Relaxed structures: AsPSe3

In AsPSe3, every Se atom was replaced by S or Te. Each began in the structure of AsPSe3, and the atoms and the lattice relaxed within its symmetry.

AsPSe3 (C2/m), relaxed in r2SCAN+rVV10 (VASP):
{"group": "C2/m", "cell": {"a": 13.737, "b": 3.651, "c": 9.298, "beta": 93.64}, "sites": [["As", "4i", 0.1124, 0.5, 0.426], ["P", "4i", 0.2097, 0, 0.1372], ["Se", "4i", 0.0333, 0, 0.2787], ["Se", "4i", 0.1388, 0.5, 0.9687], ["Se", "4i", 0.2286, 0, 0.6753]]}

AsPSe3 (C2/m), relaxed in optB88-vdW (CP2K):
{"group": "C2/m", "cell": {"a": 13.75, "b": 3.739, "c": 9.425, "beta": 94.88}, "sites": [["As", "4i", 0.1148, 0.5, 0.4302], ["P", "4i", 0.2082, 0, 0.1376], ["Se", "4i", 0.0336, 0, 0.2778], ["Se", "4i", 0.1358, 0.5, 0.9689], ["Se", "4i", 0.2237, 0, 0.6721]]}

AsPS3 (C2/m), unstable to distortion according to a learned potential, relaxed in optB88-vdW (CP2K):
{"group": "C2/m", "cell": {"a": 13.491, "b": 3.537, "c": 8.994, "beta": 96.08}, "sites": [["As", "4i", 0.1103, 0.5, 0.4266], ["P", "4i", 0.2092, 0, 0.1334], ["S", "4i", 0.0304, 0, 0.2807], ["S", "4i", 0.1449, 0.5, 0.9536], ["S", "4i", 0.2353, 0, 0.6754]]}

AsPTe3 (C2/m), relaxed in r2SCAN+rVV10 (VASP):
{"group": "C2/m", "cell": {"a": 14.62, "b": 3.944, "c": 9.814, "beta": 93.49}, "sites": [["As", "4i", 0.1167, 0.5, 0.4338], ["P", "4i", 0.2084, 0, 0.141], ["Te", "4i", 0.0367, 0, 0.279], ["Te", "4i", 0.1344, 0.5, 0.9742], ["Te", "4i", 0.2217, 0, 0.6726]]}

AsPTe3 (C2/m), relaxed in optB88-vdW (CP2K):
{"group": "C2/m", "cell": {"a": 14.624, "b": 4.052, "c": 10.01, "beta": 95.22}, "sites": [["As", "4i", 0.1169, 0.5, 0.4362], ["P", "4i", 0.2067, 0, 0.1402], ["Te", "4i", 0.0329, 0, 0.2786], ["Te", "4i", 0.1309, 0.5, 0.969], ["Te", "4i", 0.2182, 0, 0.6681]]}

AsPS3 (C2/m), held on the lattice of AsPSe3, relaxed in PBE+D3(BJ) (VASP):
{"group": "C2/m", "cell": {"a": 13.225, "b": 3.656, "c": 9.027, "beta": 94.67}, "sites": [["As", "4i", 0.1157, 0.5, 0.4243], ["P", "4i", 0.2115, 0, 0.1327], ["S", "4i", 0.0358, 0, 0.2898], ["S", "4i", 0.1447, 0.5, 0.9672], ["S", "4i", 0.2318, 0, 0.6841]]}

AsPS3 (C2/m), held on the lattice of AsPSe3, relaxed in optB88-vdW (CP2K):
{"group": "C2/m", "cell": {"a": 13.754, "b": 3.739, "c": 9.424, "beta": 94.84}, "sites": [["As", "4i", 0.1143, 0.5, 0.4164], ["P", "4i", 0.2114, 0, 0.1286], ["S", "4i", 0.0334, 0, 0.2909], ["S", "4i", 0.1474, 0.5, 0.9592], ["S", "4i", 0.2378, 0, 0.69]]}
